Relaxed structures: Ba2NiF6

Films of Ba2NiF6 were cut with (0001) or (10-10) faces. Each has the bulk's composition, and bare surfaces. Indices refer to the conventional cell of the ordered crystal (P-3m1). The in-plane lattice was held at the bulk's, and all atoms relaxed.

Ba2NiF6 (P-3m1), spin-polarized, relaxed in r2SCAN+rVV10:
{"group": "P-3m1", "cell": {"a": 5.702, "c": 4.492}, "sites": [["Ba", "2d", "1/3", "2/3", 0.2677], ["F", "6i", 0.1715, 0.3431, 0.7654], ["Ni", "1a", 0, 0, 0]]}

The (0001) surface of Ba2NiF6 (P-3m1), 9.0 Å film, spin-polarized, relaxed in HSE06:
18
Lattice="5.7778 0 0 -2.8889 5.0038 0 0 0 19.8673" pbc="T T F"
F 0 1.661 6.626
Ba 2.889 1.668 6.61
F -1.45 4.173 6.626
F 1.45 4.173 6.626
Ni 0 0 7.693
F 1.503 0.868 8.739
F 4.274 0.868 8.739
F 2.889 3.268 8.739
Ba 0 3.336 8.81
F 0 1.736 11.129
Ba 2.889 1.668 11.057
F -1.385 4.136 11.129
F 1.386 4.136 11.129
Ni 0 0 12.175
F 1.439 0.831 13.242
F 4.339 0.831 13.242
F 2.889 3.342 13.242
Ba 0 3.336 13.257

The (0001) surface of Ba2NiF6 (P-3m1), 9.0 Å film, spin-polarized, relaxed in PBEsol:
18
Lattice="5.692 0 0 -2.846 4.9294 0 0 0 19.8673" pbc="T T F"
F 0 1.647 6.637
Ba 2.846 1.643 6.638
F -1.419 4.106 6.637
F 1.419 4.106 6.637
Ni 0 0 7.709
F 1.487 0.859 8.757
F 4.205 0.859 8.757
F 2.846 3.212 8.757
Ba 0 3.286 8.818
Ba 2.846 1.643 11.049
F 0 1.717 11.111
F -1.359 4.071 11.111
F 1.359 4.071 11.111
Ni 0 0 12.159
F 1.427 0.824 13.23
F 4.265 0.824 13.23
Ba 0 3.286 13.23
F 2.846 3.282 13.23

The (0001) surface of Ba2NiF6 (P-3m1), 9.0 Å film, spin-polarized, relaxed in r2SCAN:
18
Lattice="5.7352 0 0 -2.8676 4.9668 0 0 0 19.8673" pbc="T T F"
F 0 1.652 6.621
Ba 2.868 1.656 6.597
F -1.437 4.141 6.621
F 1.437 4.141 6.621
Ni 0 0 7.699
F 1.492 0.861 8.748
F 4.244 0.861 8.748
F 2.868 3.244 8.748
Ba 0 3.311 8.821
Ba 2.868 1.656 11.047
F 0 1.722 11.12
F -1.376 4.106 11.12
F 1.376 4.106 11.12
Ni 0 0 12.168
F 1.43 0.826 13.247
F 4.305 0.826 13.247
F 2.868 3.315 13.247
Ba 0 3.311 13.27

The (0001) surface of Ba2NiF6 (P-3m1), 9.0 Å film, spin-polarized, relaxed in r2SCAN+rVV10:
18
Lattice="5.702 0 0 -2.851 4.9381 0 0 0 19.8673" pbc="T T F"
F 0 1.646 6.628
Ba 2.851 1.646 6.604
F -1.426 4.115 6.628
F 1.426 4.115 6.628
Ni 0 0 7.71
F 1.484 0.857 8.759
F 4.218 0.857 8.759
F 2.851 3.224 8.759
Ba 0 3.292 8.828
Ba 2.851 1.646 11.039
F 0 1.714 11.108
F -1.367 4.081 11.108
F 1.367 4.081 11.108
Ni 0 0 12.157
F 1.425 0.823 13.239
F 4.277 0.823 13.239
F 2.851 3.292 13.239
Ba 0 3.292 13.264

The (10-10) surface of Ba2NiF6 (P-3m1), 9.9 Å film, spin-polarized, relaxed in HSE06:
18
Lattice="5.7778 0 0 0 4.5204 0 0 0 21.3248" pbc="T T F"
F 2.889 3.555 6.413
Ba 0 3.295 6.76
F 1.288 1.072 7.366
F 4.489 1.072 7.366
Ni 2.889 0.087 8.059
F 1.406 3.504 9.017
F 4.372 3.504 9.017
F 2.889 1.073 9.847
Ba 0 1.189 9.916
Ba 2.889 3.332 11.409
F 0 3.447 11.477
F 1.483 1.016 12.308
F 4.295 1.016 12.308
Ni 0 4.433 13.266
F 1.601 3.448 13.959
F 4.177 3.448 13.959
Ba 2.889 1.226 14.565
F 0 0.966 14.912

The (10-10) surface of Ba2NiF6 (P-3m1), 9.9 Å film, spin-polarized, relaxed in PBEsol:
18
Lattice="5.692 0 0 0 4.4863 0 0 0 21.3248" pbc="T T F"
F 2.846 3.522 6.45
Ba 0 3.281 6.801
F 1.273 1.066 7.399
F 4.419 1.066 7.399
Ni 2.846 0.071 8.099
F 1.379 3.465 9.04
F 4.313 3.465 9.04
F 2.846 1.065 9.869
Ba 0 1.176 9.917
Ba 2.846 3.31 11.407
F 0 3.421 11.455
F 1.467 1.022 12.285
F 4.225 1.022 12.285
Ni 0 4.416 13.226
F 1.573 3.42 13.926
F 4.119 3.42 13.926
Ba 2.846 1.206 14.523
F 0 0.964 14.875

The (10-10) surface of Ba2NiF6 (P-3m1), 9.9 Å film, spin-polarized, relaxed in r2SCAN:
18
Lattice="5.7352 0 0 0 4.5187 0 0 0 21.3248" pbc="T T F"
F 2.868 3.535 6.434
Ba 0 3.291 6.761
F 1.287 1.068 7.379
F 4.448 1.068 7.379
Ni 2.868 0.07 8.081
F 1.397 3.489 9.024
F 4.338 3.489 9.024
F 2.868 1.071 9.852
Ba 0 1.193 9.91
Ba 2.868 3.325 11.415
F 0 3.448 11.473
F 1.471 1.03 12.301
F 4.265 1.03 12.301
Ni 0 4.448 13.244
F 1.58 3.451 13.946
F 4.155 3.451 13.946
Ba 2.868 1.227 14.564
F 0 0.984 14.891

The (10-10) surface of Ba2NiF6 (P-3m1), 9.9 Å film, spin-polarized, relaxed in r2SCAN+rVV10:
18
Lattice="5.702 0 0 0 4.492 0 0 0 21.3248" pbc="T T F"
F 2.851 3.502 6.446
Ba 0 3.271 6.766
F 1.282 1.063 7.389
F 4.42 1.063 7.389
Ni 2.851 0.062 8.093
F 1.388 3.458 9.032
F 4.315 3.458 9.032
F 2.851 1.065 9.857
Ba 0 1.187 9.91
Ba 2.851 3.305 11.415
F 0 3.427 11.468
F 1.463 1.034 12.293
F 4.239 1.034 12.293
Ni 0 4.43 13.232
F 1.569 3.429 13.936
F 4.133 3.429 13.936
Ba 2.851 1.221 14.559
F 0 0.99 14.879
